Orthorhombic CsKAu2F8 from first principles

This crystal was derived from CsAuF4 (Immm) by replacing 50% of the Cs by Rb in an ordered pattern, then replacing Rb by K.

Structure relaxed by PBEsol in our DFT code. Relaxed separately: the hybrid HSE06 (our DFT code), the hybrid HISS+SOC (our DFT code) and the machine-learned potential PET-MAD-S 1.6.

Computing times, on virtual CPUs of a shared AMD EPYC server
Method | k-points | One run
PBEsol (our DFT code) | 6×6×6 | 71 s on 1 CPU
r2SCAN (our DFT code) | 6×6×6 | 73 s on 1 CPU
HSE06 (our DFT code) | 3×3×3 | 1.8 min on 1 CPU
HSE06 (VASP) | 3×3×3 | not given
HISS+SOC (our DFT code) | 3×3×3 | 5.6 min on 4 CPUs
PET-MAD-S 1.6 | n/a | under 1 s on 1 CPU
One run is the wall time to compute the 12-atom cell from scratch, at fixed geometry with those k-points, plus any analysis of its bands, orbitals and charges, which differs between methods. Semilocal runs correct the energies, forces and stresses of HSE06 (our DFT code) and HISS+SOC (our DFT code) for a coarse k-mesh, and a single run's time leaves them out.

HISS is a doubly range-separated hybrid on PBE, with exact exchange only at middle range. The HSE06 k-mesh is coarse, which can put its gap about 0.05 eV off.

The crystal is orthorhombic (Imm2). Its primitive cell in fractional coordinates:
a, b, c = 7.391, 7.391, 7.391 Å; α, β, γ = 136.79°, 127.67°, 70.13°
F 0.2119 0.0076 0.2044
F 0.8032 0.0076 0.7956
F 0.345 0.845 0.5
F 0.6642 0.1642 0.5
F 0.6715 0.3792 0.2923
F 0.3123 0.6093 0.703
F 0.0869 0.3792 0.7077
F 0.9063 0.6093 0.297
K 0.2164 0.2164 0
Cs 0.7837 0.7837 0
Au 0.9937 0.4937 0.5
Au 0.505 0.005 0.5

At 0 K, PBEsol finds it unstable, with imaginary vibration at the zone centre (down to 36i cm⁻¹).

Property | PBEsol | HSE06 | HISS+SOC | PET-MAD-S 1.6
Band gap (eV) | 2.51 | 4.86 | 5.82 | n/a
Formation energy (eV/atom) | −1.760 | −1.811 | n/a | −1.953
Volume per atom (Å³) | 17.89 | 19.00 | 18.43 | 17.31
Harmonic-mean hole mass (m_e) | 2.87 | 3.16 | n/a | n/a
Long-wavelength refractive index | 1.60 | n/a | n/a | n/a
Highest TO phonon at Γ (cm⁻¹) | 589 | 609 | 629 | 588

In PBEsol the gap is indirect; the valence edge is mainly F p and Au d; the conduction edge is mainly Au d and F p.